Crystal record: Ti2Ta2Pt4Al5Cu3 (Fmm2)

This crystal was modelled from TiTaPt2Al4 (Pmm2; itself made from TiTaAl6 by substitution) by replacing 37.5% of the Al by Cu in an ordered pattern.

How was it computed?
We optimised the atoms and lattice with plane-wave r2SCAN in VASP, keeping the symmetry. For comparison we relaxed it with PBEsol (GPAW) and the machine-learned potential PET-OMat-S.

Computing times, on virtual CPUs of a shared Intel Xeon server
Method | k-points | One run
r2SCAN (VASP) | 6×6×6 | not given
PBEsol (GPAW) | 6×6×6 | 4.7 min on 8 CPUs
PET-OMat-S | n/a | under 1 s on 1 CPU
PBEsol+DMFT (w2dynamics) | 6×6×6 | not given
One run is the wall time to compute the 16-atom cell from scratch, at fixed geometry with those k-points, plus any analysis of its bands, orbitals and charges, which differs between methods. DMFT's k-points and times are for primitive cells, which can have fewer atoms, and one run covers its bands and all the iterations of its loop.

The density of states is a broadened average over interpolated bands, and can be 20% or more from the value at the Fermi level itself.

What does the calculation predict?
Method | Formation energy (eV/atom) | Volume per atom (Å³) | Bulk modulus (GPa) | Density of states within 0.4 eV of E_F (states/eV per atom)
r2SCAN | −0.504 | 14.76 | n/a | 0.58
PBEsol | −0.455 | 14.64 | n/a | 0.65
PET-OMat-S | −0.479 | 15.06 | 156 | n/a

It has no band gap in r2SCAN. Dynamical mean-field theory (PBEsol+DMFT in w2dynamics; U = 3.7 eV and J = 0.57 eV on Ti d) describes the paramagnet at 600 K. Such results depend on U and J. The paramagnet is a Fermi liquid. It has a mass enhancement of 1.2 and no large unscreened d moment.

What is known of its stability?
At 0 K, PET-OMat-S finds no imaginary vibration in a supercell of 64 atoms.

Where are the atoms?
data_Ti2Ta2Pt4Al5Cu3
_symmetry_space_group_name_H-M 'Fmm2'
_symmetry_Int_Tables_number 42
_cell_length_a 7.652
_cell_length_b 8.138
_cell_length_c 15.174
_cell_angle_alpha 90
_cell_angle_beta 90
_cell_angle_gamma 90
loop_
_atom_site_label
_atom_site_fract_x
_atom_site_fract_y
_atom_site_fract_z
Al1 0 0.2474 0.2522
Al2 0 0 0.8789
Al3 0 0 0.3794
Cu1 0.25 0.25 0.3746
Cu2 0 0 0.1271
Al4 0 0 0.6194
Ti1 0 0.2368 0.0063
Ta1 0.2518 0 0.2521
Pt1 0.2447 0 0.4887
Pt2 0.25 0.25 0.1236